Relaxed structures: W2CoPt4Cu

In W2CoPt4Cu, every Pt atom was replaced by Ni, Pd or Ag. Each began in the structure of W2CoPt4Cu, and the atoms and the lattice relaxed within its symmetry.

W2CoPt4Cu (P4/mmm), spin-polarized, unstable to distortion according to a learned potential, relaxed in PBEsol (VASP):
{"group": "P4/mmm", "cell": {"a": 3.818, "c": 7.768}, "sites": [["Co", "1c", 0.5, 0.5, 0], ["Cu", "1d", 0.5, 0.5, 0.5], ["Pt", "4i", 0, 0.5, 0.2472], ["W", "1a", 0, 0, 0], ["W", "1b", 0, 0, 0.5]]}

W2CoPd4Cu (P4/mmm), spin-polarized, unstable to distortion according to a learned potential, relaxed in PBEsol (VASP):
{"group": "P4/mmm", "cell": {"a": 3.779, "c": 7.76}, "sites": [["Co", "1c", 0.5, 0.5, 0], ["Cu", "1d", 0.5, 0.5, 0.5], ["Pd", "4i", 0, 0.5, 0.2487], ["W", "1a", 0, 0, 0], ["W", "1b", 0, 0, 0.5]]}

W2CoAg4Cu (P4/mmm), unstable to distortion according to a learned potential, relaxed in PBEsol (VASP):
{"group": "P4/mmm", "cell": {"a": 3.65, "c": 9.016}, "sites": [["Ag", "4i", 0, 0.5, 0.2475], ["Co", "1c", 0.5, 0.5, 0], ["Cu", "1d", 0.5, 0.5, 0.5], ["W", "1a", 0, 0, 0], ["W", "1b", 0, 0, 0.5]]}

W2CoAg4Cu (P4/mmm), held on the lattice of W2CoPt4Cu, spin-polarized, relaxed in r2SCAN (VASP):
{"group": "P4/mmm", "cell": {"a": 3.847, "c": 7.829}, "sites": [["Ag", "4i", 0, 0.5, 0.2499], ["Co", "1c", 0.5, 0.5, 0], ["Cu", "1d", 0.5, 0.5, 0.5], ["W", "1a", 0, 0, 0], ["W", "1b", 0, 0, 0.5]]}

W2CoAg4Cu (P4/mmm), held on the lattice of W2CoPt4Cu, spin-polarized, relaxed in PBEsol (VASP):
{"group": "P4/mmm", "cell": {"a": 3.818, "c": 7.768}, "sites": [["Ag", "4i", 0, 0.5, 0.2496], ["Co", "1c", 0.5, 0.5, 0], ["Cu", "1d", 0.5, 0.5, 0.5], ["W", "1a", 0, 0, 0], ["W", "1b", 0, 0, 0.5]]}
